Tetragonal Ti6MoCu from first principles

The starting structure is a calculated one from the Alexandria database (agm005820744).

The geometry is from r2SCAN (our DFT code, 500 eV cutoff) under symmetry constraints. Single-point runs followed with the hybrid HSE06 (our DFT code). Values from PBEsol (our DFT code) and the machine-learned potential MACE-MPA-0 follow a separate relaxation.

Computing times, on virtual CPUs of a shared AMD EPYC server
Method | k-points | One run
r2SCAN (our DFT code) | 10×10×10 | 77 s on 1 CPU
r2SCAN (VASP) | 10×10×10 | not given
PBEsol (our DFT code) | 10×10×10 | 50 s on 1 CPU
r2SCAN+SOC (our DFT code) | 10×10×10 | 1.7 min on 2 CPUs
HSE06 (our DFT code) | 10×10×10 | 53 s on 16 CPUs
MACE-MPA-0 | n/a | under 1 s on 1 CPU
One run is the wall time to compute the 8-atom cell from scratch, at fixed geometry with those k-points, plus any analysis of its bands, orbitals and charges, which differs between methods.

HSE06 tends to make a metal's bands too wide and its moments too large, so a GGA is often nearer to measurement. The density of states is a broadened average over interpolated bands, and can be 20% or more from the value at the Fermi level itself.

Property | Method and value
Formation energy (eV/atom) | r2SCAN gives −0.037, PBEsol gives −0.050, MACE-MPA-0 gives −0.057
Volume per atom (Å³) | r2SCAN gives 16.06, PBEsol gives 15.57, MACE-MPA-0 gives 15.93
Bulk modulus (GPa) | PBEsol gives 135, MACE-MPA-0 gives 130
Density of states at E_F (states/eV per atom) | r2SCAN gives 1.15, HSE06 gives 0.83, PBEsol gives 1.20
Shear modulus (GPa) | PBEsol gives 52, MACE-MPA-0 gives 49
Debye temperature from elasticity (K) | PBEsol gives 394, MACE-MPA-0 gives 386
Highest phonon at Γ (cm⁻¹) | PBEsol gives 254, MACE-MPA-0 gives 234

It has no band gap in r2SCAN, and the states at the Fermi level are mainly Ti d. It has none in HSE06 either.

At 0 K, PBEsol finds no imaginary vibration at the zone centre.

The crystal is tetragonal, I4/mmm (No. 139), with a = 4.321 Å, c = 13.765 Å. Its sites are Ti 4e (0, 0, 0.2450), 8g (0, 1/2, 0.1142); Cu 2b (0, 0, 1/2); Mo 2a (0, 0, 0).